Hf3ZrS2Se4Te2 (Cm)

Hf3ZrS2Se4Te2 was derived from Zr2SSe2Te (Pm; itself made from PtSSe by substitution) by replacing 75% of the Zr by Hf in an ordered pattern.

Method
We optimised the atoms and lattice with plane-wave r2SCAN+D3(BJ), keeping the symmetry. For comparison we relaxed it with the hybrid HSE06+D3(BJ) and rVV10.

Computing times, on virtual CPUs of a shared AMD EPYC server
Method | k-points | One run
r2SCAN+D3(BJ) | 5×5×5 | 3.2 min on 2 CPUs
rVV10 | 5×5×5 | 3.4 min on 1 CPU
HSE06+D3(BJ) | 5×5×5 | 2.3 min on 8 CPUs
One run is the wall time to compute the 12-atom cell from scratch, at fixed geometry with those k-points, plus any analysis of its bands, orbitals and charges, which differs between methods.

Spin-orbit coupling is left out of the properties listed below, though the crystal holds Te. The formation energy's elemental references include the S8 molecule. HSE06+D3(BJ): In tests on layered crystals, this functional made a layer's own lattice about 1% too small, and put the layers about 3% too close.

Structure
The crystal is monoclinic (Cm). Its primitive cell in POSCAR format:
Hf3ZrS2Se4Te2
1.0
0.0952 3.7854 6.4299
-0.0952 3.7854 -6.4299
-6.5368 -3.7854 -0.0013
S Se Hf Zr Te
2 4 3 1 2
Direct
0.7775 0.5665 0.3381
0.2716 0.0605 0.3381
0.8765 0.1154 0.9948
0.3795 0.6183 0.9948
0.8747 0.1228 0.4975
0.3761 0.6244 0.5005
0.8256 0.8332 0.6594
0.3262 0.3338 0.6594
0.8374 0.8366 0.174
0.3367 0.3352 0.1719
0.8089 0.5273 0.8362
0.3092 0.0261 0.8353

Stability
At 0 K, r2SCAN+D3(BJ) finds no imaginary vibration at the zone centre.

Properties
Method | Band gap (eV) | Formation energy (eV/atom) | Volume per atom (Å³) | Bulk modulus (GPa)
r2SCAN+D3(BJ) | 0.11 | −1.489 | 26.52 | n/a
HSE06+D3(BJ) | 0.18 | −1.468 | 24.64 | n/a
rVV10 | 0.00 | −1.249 | 26.98 | 31

The r2SCAN+D3(BJ) gap is so narrow that the bands may be crossed or inverted.